Relaxed structures: TiFeO3

In TiFeO3, one Ti atom in 8 was replaced by Mn or Pb. All runs used one cell of 40 atoms, in which the atoms and the lattice relaxed.

Pb substituting for Ti in TiFeO3 (R3c), 1 in 8, spin-polarized, relaxed in PBE (VASP):
{"group": "R3", "cell": {"a": 10.32, "c": 14.22}, "sites": [["Fe", "3a", 0, 0, 0.2805], ["Fe", "3a", 0, 0, 0.7878], ["Fe", "9b", 0.0064, 0.5007, 0.7787], ["Fe", "9b", 0.1693, 0.3387, 0.6156], ["O", "9b", 0.0007, 0.8345, 0.3703], ["O", "9b", 0.004, 0.3228, 0.7254], ["O", "9b", 0.0041, 0.6543, 0.8787], ["O", "9b", 0.0062, 0.825, 0.7178], ["O", "9b", 0.0199, 0.1635, 0.8862], ["O", "9b", 0.1358, 0.4488, 0.2275], ["O", "9b", 0.1657, 0.4949, 0.8805], ["O", "9b", 0.1747, 0.1547, 0.0482], ["Pb", "3a", 0, 0, 0.5002], ["Ti", "3a", 0, 0, 0.9845], ["Ti", "9b", 0.1652, 0.8291, 0.8223], ["Ti", "9b", 0.1691, 0.3382, 0.3259]]}
